Relaxed structures: Cd3Zn3S4Te2

In Cd3Zn3S4Te2, one Zn atom in 12 (site 3 of 3) was replaced by Ag, In or Hg. All runs used one cell of 48 atoms, in which the atoms and the lattice relaxed.

Cd3Zn3S4Te2 (P3m1), relaxed in vdW-DF3-opt2 (Quantum ESPRESSO):
{"group": "P3m1", "cell": {"a": 4.16, "c": 20.36}, "sites": [["Cd", "1a", 0, 0, 0.4866], ["Cd", "1a", 0, 0, 0.9975], ["Cd", "1b", "1/3", "2/3", 0.8297], ["S", "1b", "1/3", "2/3", 0.2996], ["S", "1b", "1/3", "2/3", 0.9544], ["S", "1c", "2/3", "1/3", 0.4442], ["S", "1c", "2/3", "1/3", 0.7879], ["Te", "1a", 0, 0, 0.1359], ["Te", "1a", 0, 0, 0.6251], ["Zn", "1b", "1/3", "2/3", 0.1853], ["Zn", "1c", "2/3", "1/3", 0.3298], ["Zn", "1c", "2/3", "1/3", 0.674]]}

Ag substituting for Zn (site 3 of 3) in Cd3Zn3S4Te2 (P3m1), 1 in 12, spin-polarized, relaxed in r2SCAN (our DFT code):
{"group": "P3m1", "cell": {"a": 8.3, "c": 20.494}, "sites": [["Ag", "1a", 0, 0, 0.8106], ["Cd", "1a", 0, 0, 0.1698], ["Cd", "1c", "2/3", "1/3", 0.0034], ["Cd", "1c", "2/3", "1/3", 0.5096], ["Cd", "3d", 0.1664, 0.3329, 0.5134], ["Cd", "3d", 0.1681, 0.3361, 0.0051], ["Cd", "3d", 0.5004, 0.0007, 0.1721], ["S", "1a", 0, 0, 0.0459], ["S", "1a", 0, 0, 0.6904], ["S", "1b", "1/3", "2/3", 0.2131], ["S", "1b", "1/3", "2/3", 0.5561], ["S", "3d", 0.3318, 0.1659, 0.2129], ["S", "3d", 0.3369, 0.1684, 0.5539], ["S", "3d", 0.5, 0.0001, 0.7007], ["S", "3d", 0.5009, 0.0018, 0.048], ["Te", "1c", "2/3", "1/3", 0.3726], ["Te", "1c", "2/3", "1/3", 0.8647], ["Te", "3d", 0.1668, 0.3336, 0.3753], ["Te", "3d", 0.1707, 0.3413, 0.8675], ["Zn", "1b", "1/3", "2/3", 0.3263], ["Zn", "1b", "1/3", "2/3", 0.6697], ["Zn", "3d", 0.3308, 0.1654, 0.6676], ["Zn", "3d", 0.3313, 0.1657, 0.326], ["Zn", "3d", 0.5, 0, 0.8137]]}

Ag substituting for Zn (site 3 of 3) in Cd3Zn3S4Te2 (P3m1), 1 in 12, spin-polarized, relaxed in PBEsol (our DFT code):
{"group": "P3m1", "cell": {"a": 8.226, "c": 20.328}, "sites": [["Ag", "1a", 0, 0, 0.81], ["Cd", "1a", 0, 0, 0.1694], ["Cd", "1c", "2/3", "1/3", 0.0036], ["Cd", "1c", "2/3", "1/3", 0.5096], ["Cd", "3d", 0.1664, 0.3328, 0.5134], ["Cd", "3d", 0.1681, 0.3362, 0.0049], ["Cd", "3d", 0.5003, 0.0007, 0.1718], ["S", "1a", 0, 0, 0.0456], ["S", "1a", 0, 0, 0.6907], ["S", "1b", "1/3", "2/3", 0.2128], ["S", "1b", "1/3", "2/3", 0.5559], ["S", "3d", 0.3317, 0.1659, 0.2126], ["S", "3d", 0.3368, 0.1684, 0.5539], ["S", "3d", 0.5001, 0.0002, 0.7006], ["S", "3d", 0.5008, 0.0016, 0.0478], ["Te", "1c", "2/3", "1/3", 0.3729], ["Te", "1c", "2/3", "1/3", 0.8653], ["Te", "3d", 0.1668, 0.3337, 0.3756], ["Te", "3d", 0.1698, 0.3396, 0.8676], ["Zn", "1b", "1/3", "2/3", 0.3261], ["Zn", "1b", "1/3", "2/3", 0.6699], ["Zn", "3d", 0.0003, 0.5001, 0.814], ["Zn", "3d", 0.3313, 0.1656, 0.3259], ["Zn", "3d", 0.3316, 0.1658, 0.668]]}

Ag substituting for Zn (site 3 of 3) in Cd3Zn3S4Te2 (P3m1), 1 in 12, spin-polarized, relaxed in r2SCAN+rVV10 (our DFT code):
{"group": "P3m1", "cell": {"a": 8.255, "c": 20.405}, "sites": [["Ag", "1a", 0, 0, 0.8098], ["Cd", "1a", 0, 0, 0.1694], ["Cd", "1c", "2/3", "1/3", 0.0032], ["Cd", "1c", "2/3", "1/3", 0.5091], ["Cd", "3d", 0.1663, 0.3327, 0.5135], ["Cd", "3d", 0.1682, 0.3363, 0.005], ["Cd", "3d", 0.5004, 0.0008, 0.1721], ["S", "1a", 0, 0, 0.0457], ["S", "1a", 0, 0, 0.6898], ["S", "1b", "1/3", "2/3", 0.2132], ["S", "1b", "1/3", "2/3", 0.5562], ["S", "3d", 0.3315, 0.1658, 0.2129], ["S", "3d", 0.3373, 0.1687, 0.554], ["S", "3d", 0.5001, 0.0002, 0.7006], ["S", "3d", 0.5009, 0.0018, 0.048], ["Te", "1c", "2/3", "1/3", 0.3724], ["Te", "1c", "2/3", "1/3", 0.8648], ["Te", "3d", 0.1668, 0.3337, 0.3756], ["Te", "3d", 0.1704, 0.3407, 0.8675], ["Zn", "1b", "1/3", "2/3", 0.3263], ["Zn", "1b", "1/3", "2/3", 0.67], ["Zn", "3d", 0.0001, 0.5, 0.8137], ["Zn", "3d", 0.3309, 0.1654, 0.326], ["Zn", "3d", 0.3316, 0.1658, 0.6679]]}

In substituting for Zn (site 3 of 3) in Cd3Zn3S4Te2 (P3m1), 1 in 12, relaxed in r2SCAN (our DFT code):
{"group": "P3m1", "cell": {"a": 8.375, "c": 20.438}, "sites": [["Cd", "1a", 0, 0, 0.1714], ["Cd", "1c", "2/3", "1/3", 0.0049], ["Cd", "1c", "2/3", "1/3", 0.5107], ["Cd", "3d", 0.1669, 0.3337, 0.5125], ["Cd", "3d", 0.1678, 0.3357, 0.0088], ["Cd", "3d", 0.5004, 0.0007, 0.1729], ["In", "1a", 0, 0, 0.8169], ["S", "1a", 0, 0, 0.0457], ["S", "1a", 0, 0, 0.6939], ["S", "1b", "1/3", "2/3", 0.2123], ["S", "1b", "1/3", "2/3", 0.5547], ["S", "3d", 0.3323, 0.1662, 0.2123], ["S", "3d", 0.3345, 0.1673, 0.5535], ["S", "3d", 0.5002, 0.0005, 0.699], ["S", "3d", 0.5012, 0.0023, 0.0475], ["Te", "1c", "2/3", "1/3", 0.3727], ["Te", "1c", "2/3", "1/3", 0.8643], ["Te", "3d", 0.1668, 0.3336, 0.3741], ["Te", "3d", 0.1776, 0.3552, 0.8677], ["Zn", "1b", "1/3", "2/3", 0.3259], ["Zn", "1b", "1/3", "2/3", 0.6684], ["Zn", "3d", 0.3322, 0.1661, 0.326], ["Zn", "3d", 0.3393, 0.1696, 0.6669], ["Zn", "3d", 0.5031, 0.0062, 0.8116]]}

In substituting for Zn (site 3 of 3) in Cd3Zn3S4Te2 (P3m1), 1 in 12, relaxed in PBEsol (our DFT code):
{"group": "P3m1", "cell": {"a": 8.3, "c": 20.274}, "sites": [["Cd", "1a", 0, 0, 0.1711], ["Cd", "1c", "2/3", "1/3", 0.0052], ["Cd", "1c", "2/3", "1/3", 0.5109], ["Cd", "3d", 0.1669, 0.3337, 0.5124], ["Cd", "3d", 0.1678, 0.3357, 0.0088], ["Cd", "3d", 0.5004, 0.0007, 0.1727], ["In", "1a", 0, 0, 0.818], ["S", "1a", 0, 0, 0.0456], ["S", "1a", 0, 0, 0.6941], ["S", "1b", "1/3", "2/3", 0.2119], ["S", "1b", "1/3", "2/3", 0.5544], ["S", "3d", 0.3323, 0.1662, 0.212], ["S", "3d", 0.3342, 0.1671, 0.5533], ["S", "3d", 0.5002, 0.0004, 0.6986], ["S", "3d", 0.5011, 0.0023, 0.0475], ["Te", "1c", "2/3", "1/3", 0.3731], ["Te", "1c", "2/3", "1/3", 0.865], ["Te", "3d", 0.1668, 0.3336, 0.3743], ["Te", "3d", 0.1788, 0.3575, 0.8682], ["Zn", "1b", "1/3", "2/3", 0.3258], ["Zn", "1b", "1/3", "2/3", 0.6685], ["Zn", "3d", 0.3323, 0.1662, 0.3259], ["Zn", "3d", 0.3384, 0.1692, 0.6671], ["Zn", "3d", 0.5035, 0.007, 0.8114]]}

In substituting for Zn (site 3 of 3) in Cd3Zn3S4Te2 (P3m1), 1 in 12, relaxed in r2SCAN+rVV10 (our DFT code):
{"group": "P3m1", "cell": {"a": 8.332, "c": 20.337}, "sites": [["Cd", "1a", 0, 0, 0.1711], ["Cd", "1c", "2/3", "1/3", 0.0047], ["Cd", "1c", "2/3", "1/3", 0.5106], ["Cd", "3d", 0.1669, 0.3338, 0.5126], ["Cd", "3d", 0.1679, 0.3359, 0.0088], ["Cd", "3d", 0.5004, 0.0008, 0.1729], ["In", "1a", 0, 0, 0.8168], ["S", "1a", 0, 0, 0.0455], ["S", "1a", 0, 0, 0.6935], ["S", "1b", "1/3", "2/3", 0.2121], ["S", "1b", "1/3", "2/3", 0.5548], ["S", "3d", 0.3321, 0.1661, 0.2123], ["S", "3d", 0.3346, 0.1673, 0.5535], ["S", "3d", 0.5002, 0.0003, 0.6988], ["S", "3d", 0.5013, 0.0025, 0.0475], ["Te", "1c", "2/3", "1/3", 0.3727], ["Te", "1c", "2/3", "1/3", 0.8644], ["Te", "3d", 0.1668, 0.3337, 0.3743], ["Te", "3d", 0.1777, 0.3553, 0.8679], ["Zn", "1b", "1/3", "2/3", 0.3259], ["Zn", "1b", "1/3", "2/3", 0.6687], ["Zn", "3d", 0.332, 0.166, 0.326], ["Zn", "3d", 0.3392, 0.1696, 0.6671], ["Zn", "3d", 0.5031, 0.0061, 0.8116]]}

Hg substituting for Zn (site 3 of 3) in Cd3Zn3S4Te2 (P3m1), 1 in 12, relaxed in r2SCAN (our DFT code):
{"group": "P3m1", "cell": {"a": 8.348, "c": 20.406}, "sites": [["Cd", "1a", 0, 0, 0.1704], ["Cd", "1c", "2/3", "1/3", 0.0029], ["Cd", "1c", "2/3", "1/3", 0.5104], ["Cd", "3d", 0.1667, 0.3334, 0.5132], ["Cd", "3d", 0.1676, 0.3352, 0.0055], ["Cd", "3d", 0.5004, 0.0007, 0.1719], ["Hg", "1a", 0, 0, 0.8159], ["S", "1a", 0, 0, 0.0459], ["S", "1a", 0, 0, 0.6912], ["S", "1b", "1/3", "2/3", 0.2124], ["S", "1b", "1/3", "2/3", 0.5555], ["S", "3d", 0.3322, 0.1661, 0.2124], ["S", "3d", 0.3358, 0.1679, 0.5536], ["S", "3d", 0.5002, 0.0004, 0.7003], ["S", "3d", 0.501, 0.0019, 0.0474], ["Te", "1c", "2/3", "1/3", 0.3727], ["Te", "1c", "2/3", "1/3", 0.864], ["Te", "3d", 0.1668, 0.3337, 0.3746], ["Te", "3d", 0.175, 0.3501, 0.8675], ["Zn", "1b", "1/3", "2/3", 0.3261], ["Zn", "1b", "1/3", "2/3", 0.6696], ["Zn", "3d", 0.3319, 0.1659, 0.3261], ["Zn", "3d", 0.3346, 0.1673, 0.6676], ["Zn", "3d", 0.5009, 0.0017, 0.8142]]}

Hg substituting for Zn (site 3 of 3) in Cd3Zn3S4Te2 (P3m1), 1 in 12, relaxed in PBEsol (our DFT code):
{"group": "P3m1", "cell": {"a": 8.275, "c": 20.244}, "sites": [["Cd", "1a", 0, 0, 0.1701], ["Cd", "1c", "2/3", "1/3", 0.0032], ["Cd", "1c", "2/3", "1/3", 0.5105], ["Cd", "3d", 0.1667, 0.3335, 0.5132], ["Cd", "3d", 0.1676, 0.3353, 0.0056], ["Cd", "3d", 0.5004, 0.0007, 0.1717], ["Hg", "1a", 0, 0, 0.8158], ["S", "1a", 0, 0, 0.0457], ["S", "1a", 0, 0, 0.6913], ["S", "1b", "1/3", "2/3", 0.2121], ["S", "1b", "1/3", "2/3", 0.5553], ["S", "3d", 0.3322, 0.1661, 0.2122], ["S", "3d", 0.3356, 0.1678, 0.5534], ["S", "3d", 0.5002, 0.0005, 0.7001], ["S", "3d", 0.5009, 0.0019, 0.0473], ["Te", "1c", "2/3", "1/3", 0.3729], ["Te", "1c", "2/3", "1/3", 0.8646], ["Te", "3d", 0.1669, 0.3337, 0.3749], ["Te", "3d", 0.1752, 0.3504, 0.8679], ["Zn", "1b", "1/3", "2/3", 0.3259], ["Zn", "1b", "1/3", "2/3", 0.6698], ["Zn", "3d", 0.3318, 0.1659, 0.3259], ["Zn", "3d", 0.3348, 0.1674, 0.6678], ["Zn", "3d", 0.5011, 0.0021, 0.8142]]}

Hg substituting for Zn (site 3 of 3) in Cd3Zn3S4Te2 (P3m1), 1 in 12, relaxed in vdW-DF3-opt2 (Quantum ESPRESSO):
{"group": "P3m1", "cell": {"a": 8.349, "c": 20.444}, "sites": [["Cd", "1a", 0, 0, 0.1702], ["Cd", "1c", "2/3", "1/3", 0.003], ["Cd", "1c", "2/3", "1/3", 0.51], ["Cd", "3d", 0.1667, 0.3333, 0.5132], ["Cd", "3d", 0.1677, 0.3354, 0.0058], ["Cd", "3d", 0.5004, 0.0008, 0.172], ["Hg", "1a", 0, 0, 0.8147], ["S", "1a", 0, 0, 0.0459], ["S", "1a", 0, 0, 0.6903], ["S", "1b", "1/3", "2/3", 0.2125], ["S", "1b", "1/3", "2/3", 0.5556], ["S", "3d", 0.332, 0.166, 0.2125], ["S", "3d", 0.336, 0.168, 0.5536], ["S", "3d", 0.5002, 0.0004, 0.7001], ["S", "3d", 0.501, 0.0021, 0.0476], ["Te", "1c", "2/3", "1/3", 0.3726], ["Te", "1c", "2/3", "1/3", 0.8643], ["Te", "3d", 0.1669, 0.3337, 0.3749], ["Te", "3d", 0.1754, 0.3507, 0.8679], ["Zn", "1b", "1/3", "2/3", 0.326], ["Zn", "1b", "1/3", "2/3", 0.6697], ["Zn", "3d", 0.3316, 0.1658, 0.326], ["Zn", "3d", 0.3352, 0.1676, 0.6677], ["Zn", "3d", 0.501, 0.0021, 0.8138]]}

Hg substituting for Zn (site 3 of 3) in Cd3Zn3S4Te2 (P3m1), 1 in 12, relaxed in r2SCAN+rVV10 (our DFT code):
{"group": "P3m1", "cell": {"a": 8.304, "c": 20.313}, "sites": [["Cd", "1a", 0, 0, 0.1702], ["Cd", "1c", "2/3", "1/3", 0.0027], ["Cd", "1c", "2/3", "1/3", 0.5101], ["Cd", "3d", 0.1667, 0.3334, 0.5133], ["Cd", "3d", 0.1676, 0.3353, 0.0055], ["Cd", "3d", 0.5004, 0.0008, 0.1719], ["Hg", "1a", 0, 0, 0.8152], ["S", "1a", 0, 0, 0.0457], ["S", "1a", 0, 0, 0.6907], ["S", "1b", "1/3", "2/3", 0.2124], ["S", "1b", "1/3", "2/3", 0.5557], ["S", "3d", 0.332, 0.166, 0.2124], ["S", "3d", 0.3361, 0.168, 0.5536], ["S", "3d", 0.5002, 0.0004, 0.7001], ["S", "3d", 0.501, 0.002, 0.0474], ["Te", "1c", "2/3", "1/3", 0.3726], ["Te", "1c", "2/3", "1/3", 0.8641], ["Te", "3d", 0.1669, 0.3337, 0.3749], ["Te", "3d", 0.1749, 0.3498, 0.8676], ["Zn", "1b", "1/3", "2/3", 0.3261], ["Zn", "1b", "1/3", "2/3", 0.6699], ["Zn", "3d", 0.3316, 0.1658, 0.3261], ["Zn", "3d", 0.3351, 0.1675, 0.6678], ["Zn", "3d", 0.5008, 0.0017, 0.8142]]}
